Relaxed structures: Ti2AlN

A uniaxial stress strained Ti2AlN along [0001]. Positive strain is tensile. The atoms and the rest of the lattice relaxed, so that the only stress is the imposed one.

Ti2AlN (P63/mmc), -1.6% uniaxial strain along [0001], relaxed in r2SCAN (VASP):
{"group": "P6_3/mmc", "cell": {"a": 2.992, "c": 13.395}, "sites": [["Al", "2c", "1/3", "2/3", 0.25], ["N", "2a", 0, 0, 0], ["Ti", "4f", "1/3", "2/3", 0.5863]]}

Ti2AlN (P63/mmc), -1.6% uniaxial strain along [0001], relaxed in PBEsol (VASP):
{"group": "P6_3/mmc", "cell": {"a": 2.977, "c": 13.315}, "sites": [["Al", "2c", "1/3", "2/3", 0.25], ["N", "2a", 0, 0, 0], ["Ti", "4f", "1/3", "2/3", 0.5855]]}

Ti2AlN (P63/mmc), -0.8% uniaxial strain along [0001], relaxed in r2SCAN (VASP):
{"group": "P6_3/mmc", "cell": {"a": 2.986, "c": 13.504}, "sites": [["Al", "2c", "1/3", "2/3", 0.25], ["N", "2a", 0, 0, 0], ["Ti", "4f", "1/3", "2/3", 0.5861]]}

Ti2AlN (P63/mmc), -0.8% uniaxial strain along [0001], relaxed in PBEsol (VASP):
{"group": "P6_3/mmc", "cell": {"a": 2.972, "c": 13.423}, "sites": [["Al", "2c", "1/3", "2/3", 0.25], ["N", "2a", 0, 0, 0], ["Ti", "4f", "1/3", "2/3", 0.5853]]}

Ti2AlN (P63/mmc), +0.8% uniaxial strain along [0001], relaxed in r2SCAN (VASP):
{"group": "P6_3/mmc", "cell": {"a": 2.976, "c": 13.721}, "sites": [["Al", "2c", "1/3", "2/3", 0.25], ["N", "2a", 0, 0, 0], ["Ti", "4f", "1/3", "2/3", 0.5857]]}

Ti2AlN (P63/mmc), +0.8% uniaxial strain along [0001], relaxed in PBEsol (VASP):
{"group": "P6_3/mmc", "cell": {"a": 2.96, "c": 13.64}, "sites": [["Al", "2c", "1/3", "2/3", 0.25], ["N", "2a", 0, 0, 0], ["Ti", "4f", "1/3", "2/3", 0.5849]]}

Ti2AlN (P63/mmc), +1.6% uniaxial strain along [0001], relaxed in r2SCAN (VASP):
{"group": "P6_3/mmc", "cell": {"a": 2.971, "c": 13.83}, "sites": [["Al", "2c", "1/3", "2/3", 0.25], ["N", "2a", 0, 0, 0], ["Ti", "4f", "1/3", "2/3", 0.5855]]}

Ti2AlN (P63/mmc), +1.6% uniaxial strain along [0001], relaxed in PBEsol (VASP):
{"group": "P6_3/mmc", "cell": {"a": 2.955, "c": 13.748}, "sites": [["Al", "2c", "1/3", "2/3", 0.25], ["N", "2a", 0, 0, 0], ["Ti", "4f", "1/3", "2/3", 0.5846]]}

Ti2AlN (P63/mmc), +1.6% uniaxial strain along [0001], other dimensions held, relaxed in r2SCAN (VASP):
{"group": "P6_3/mmc", "cell": {"a": 2.981, "c": 13.83}, "sites": [["Al", "2c", "1/3", "2/3", 0.25], ["N", "2a", 0, 0, 0], ["Ti", "4f", "1/3", "2/3", 0.5854]]}

Ti2AlN (P63/mmc), +1.6% uniaxial strain along [0001], other dimensions held, relaxed in PBEsol (VASP):
{"group": "P6_3/mmc", "cell": {"a": 2.966, "c": 13.748}, "sites": [["Al", "2c", "1/3", "2/3", 0.25], ["N", "2a", 0, 0, 0], ["Ti", "4f", "1/3", "2/3", 0.5845]]}
